Relaxed structures: GaAlNAs

Superlattices of GaAlNAs and SbAlNAs were built with (0001) interfaces. Each has n planes of Ga and then n of Sb, and n was varied. Indices refer to the conventional cell of the ordered crystal (P3m1). Each stands free: its atoms and lattice relaxed, so the two kinds of layer share one in-plane lattice. The two pure crystals are given unstrained, in the same structure.

GaSbAl2N2As2 (P3m1), 2 + 2 superlattice, unstable to distortion according to a learned potential, relaxed in PBEsol (VASP):
{"group": "P3m1", "cell": {"a": 3.818, "c": 23.537}, "sites": [["Al", "1c", "2/3", "1/3", 0.2341], ["Al", "1c", "2/3", "1/3", 0.4947], ["Al", "1c", "2/3", "1/3", 0.7379], ["Al", "1c", "2/3", "1/3", 0.9819], ["As", "1a", 0, 0, 0.0237], ["As", "1a", 0, 0, 0.2747], ["As", "1a", 0, 0, 0.5342], ["As", "1a", 0, 0, 0.7783], ["Ga", "1a", 0, 0, 0.6392], ["Ga", "1a", 0, 0, 0.8817], ["N", "1c", "2/3", "1/3", 0.1525], ["N", "1c", "2/3", "1/3", 0.4131], ["N", "1c", "2/3", "1/3", 0.6581], ["N", "1c", "2/3", "1/3", 0.9027], ["Sb", "1a", 0, 0, 0.137], ["Sb", "1a", 0, 0, 0.3927]]}
